Crystal record: PdPt3Ge2Si2 (Cc)

PdPt3Ge2Si2 was derived from Pd2GeSi (Pmn21; itself made from PtSi by substitution) by replacing 75% of the Pd by Pt in an ordered pattern.

How was it computed?
The geometry is from PBE (VASP, 500 eV cutoff) under symmetry constraints. Values from the machine-learned potential PET-OMAD-S follow a separate relaxation.

Computing times, on virtual CPUs of a shared server
Method | k-points | One run
PBE (VASP) | 6×6×6 | 3 min on 12 CPUs
PET-OMAD-S | n/a | under 1 s on 1 CPU
One run is the wall time to compute the 16-atom cell from scratch, at fixed geometry with those k-points, plus any analysis of its bands, orbitals and charges, which differs between methods.

The density of states is a broadened average over interpolated bands, and can be 20% or more from the value at the Fermi level itself.

Where are the atoms?
The crystal is monoclinic (Cc). Its primitive cell in extended XYZ format, in Å:
16
Lattice="-3.6259 5.8139 -0.0003 -3.6259 -5.8139 -0.0003 3.6263 0 6.0963" pbc="T T T"
Si 1.806 0.384 5.591
Si -1.806 0.408 5.576
Si -3.619 -0.408 2.528
Si -0.007 -0.384 2.543
Ge -3.628 -3.264 0.488
Ge -3.621 2.546 0.523
Ge -1.808 -2.546 3.571
Ge -1.815 3.264 3.537
Pd -1.816 -4.4 1.884
Pd -0.003 4.4 4.933
Pt -1.812 1.371 1.865
Pt 0.01 1.407 4.234
Pt -3.636 1.318 4.22
Pt -1.803 -1.407 1.186
Pt -5.449 -1.318 1.172
Pt 0.001 -1.371 4.913

What does the calculation predict?
Property | Method and value
Formation energy (eV/atom) | PBE gives −0.557, PET-OMAD-S gives −0.620
Volume per atom (Å³) | PBE gives 16.06, PET-OMAD-S gives 15.43
Bulk modulus (GPa) | PET-OMAD-S gives 167
Density of states within 0.4 eV of E_F (states/eV per atom) | PBE gives 0.27

It has no band gap in PBE.

What is known of its stability?
At 0 K, PET-OMAD-S finds no imaginary vibration at the zone centre. Its PBE energy of mixing from Pd2GeSi and Pt2GeSi in the Pmn21 structure is −13 meV/atom.